Crystal record: Mn2Fe3Co3 (R-3m)

Mn2Fe3Co3 was built from MnFe3 (R-3m; itself made from Fe by substitution) by replacing 50% of the Fe by Co in an ordered pattern.

Structure relaxed by PBEsol in the program VASP. Also run on that structure: r2SCAN (VASP) and LDA (Quantum ESPRESSO). Relaxed separately: the machine-learned potential PET-OMat-S.

Computing times, on virtual CPUs of a shared server
Method | k-points | One run
PBEsol (VASP) | 10×10×10 | not given
LDA (Quantum ESPRESSO) | 10×10×10 | 6.1 min on 12 CPUs
r2SCAN (VASP) | 10×10×10 | not given
PET-OMat-S | n/a | under 1 s on 1 CPU
One run is the wall time to compute the 8-atom cell from scratch, at fixed geometry with those k-points, plus any analysis of its bands, orbitals and charges, which differs between methods.

The density of states is a broadened average over interpolated bands, and can be 20% or more from the value at the Fermi level itself. The formation energy's elemental references include antiferromagnetic fcc Mn. The spins were started parallel, and another order may lie lower.

The crystal is trigonal (R-3m). Its primitive cell in POSCAR format:
Mn2Fe3Co3
1.0
-4.8275 0 0
1.6092 -2.2901 -3.9665
-1.6092 -4.5802 0
Mn Co Fe
2 3 3
Direct
0.25 0 0
0.75 0 0
0.75 0.5 0.5
0.25 0.5 0
0.25 0 0.5
0.25 0.5 0.5
0.75 0.5 0
0.75 0 0.5

At 0 K, PET-OMat-S finds no imaginary vibration in a supercell of 64 atoms. In PBEsol it is unstable against its elements.

Property | Method and value
Formation energy (eV/atom) | PBEsol gives 0.050, PET-OMat-S gives 0.018
Spin moment per atom (μB) | PBEsol gives 2.06, r2SCAN gives 2.36, LDA gives 2.03
Volume per atom (Å³) | PBEsol gives 10.96, PET-OMat-S gives 11.45
Bulk modulus (GPa) | PET-OMat-S gives 161
Density of states within 0.4 eV of E_F (states/eV per atom) | PBEsol gives 1.02, r2SCAN gives 0.62, LDA gives 1.11

It has no band gap in PBEsol, and the states at the Fermi level are mainly Mn d, Fe d and Co d.